Relaxed structures: Rh4AuMg3

Hydrostatic pressure was applied to Rh4AuMg3. The atoms and the lattice relaxed at each pressure.

Rh4AuMg3 (I41/amd), at 2.5 GPa, relaxed in r2SCAN (VASP):
{"group": "I4_1/amd", "origin": 2, "cell": {"a": 6.197, "c": 12.234}, "sites": [["Au", "4a", 0, 0.25, 0.875], ["Mg", "4b", 0, 0.25, 0.375], ["Mg", "8e", 0, 0.25, 0.1164], ["Rh", "16f", 0.237, 0, 0.5]]}

Rh4AuMg3 (I41/amd), at 2.5 GPa, relaxed in PBEsol (VASP):
{"group": "I4_1/amd", "origin": 2, "cell": {"a": 6.164, "c": 12.228}, "sites": [["Au", "4a", 0, 0.25, 0.875], ["Mg", "4b", 0, 0.25, 0.375], ["Mg", "8e", 0, 0.25, 0.1175], ["Rh", "16f", 0.2397, 0, 0.5]]}

Rh4AuMg3 (I41/amd), at 5 GPa, relaxed in r2SCAN (VASP):
{"group": "I4_1/amd", "origin": 2, "cell": {"a": 6.166, "c": 12.172}, "sites": [["Au", "4a", 0, 0.25, 0.875], ["Mg", "4b", 0, 0.25, 0.375], ["Mg", "8e", 0, 0.25, 0.1162], ["Rh", "16f", 0.2365, 0, 0.5]]}

Rh4AuMg3 (I41/amd), at 5 GPa, relaxed in PBEsol (VASP):
{"group": "I4_1/amd", "origin": 2, "cell": {"a": 6.134, "c": 12.167}, "sites": [["Au", "4a", 0, 0.25, 0.875], ["Mg", "4b", 0, 0.25, 0.375], ["Mg", "8e", 0, 0.25, 0.1172], ["Rh", "16f", 0.2391, 0, 0.5]]}

Rh4AuMg3 (I41/amd), at 7.5 GPa, relaxed in r2SCAN (VASP):
{"group": "I4_1/amd", "origin": 2, "cell": {"a": 6.138, "c": 12.114}, "sites": [["Au", "4a", 0, 0.25, 0.875], ["Mg", "4b", 0, 0.25, 0.375], ["Mg", "8e", 0, 0.25, 0.116], ["Rh", "16f", 0.2361, 0, 0.5]]}

Rh4AuMg3 (I41/amd), at 7.5 GPa, relaxed in PBEsol (VASP):
{"group": "I4_1/amd", "origin": 2, "cell": {"a": 6.106, "c": 12.11}, "sites": [["Au", "4a", 0, 0.25, 0.875], ["Mg", "4b", 0, 0.25, 0.375], ["Mg", "8e", 0, 0.25, 0.117], ["Rh", "16f", 0.2386, 0, 0.5]]}

Rh4AuMg3 (I41/amd), at 10 GPa, relaxed in r2SCAN (VASP):
{"group": "I4_1/amd", "origin": 2, "cell": {"a": 6.111, "c": 12.061}, "sites": [["Au", "4a", 0, 0.25, 0.875], ["Mg", "4b", 0, 0.25, 0.375], ["Mg", "8e", 0, 0.25, 0.1158], ["Rh", "16f", 0.2358, 0, 0.5]]}

Rh4AuMg3 (I41/amd), at 10 GPa, relaxed in PBEsol (VASP):
{"group": "I4_1/amd", "origin": 2, "cell": {"a": 6.08, "c": 12.057}, "sites": [["Au", "4a", 0, 0.25, 0.875], ["Mg", "4b", 0, 0.25, 0.375], ["Mg", "8e", 0, 0.25, 0.1168], ["Rh", "16f", 0.2381, 0, 0.5]]}
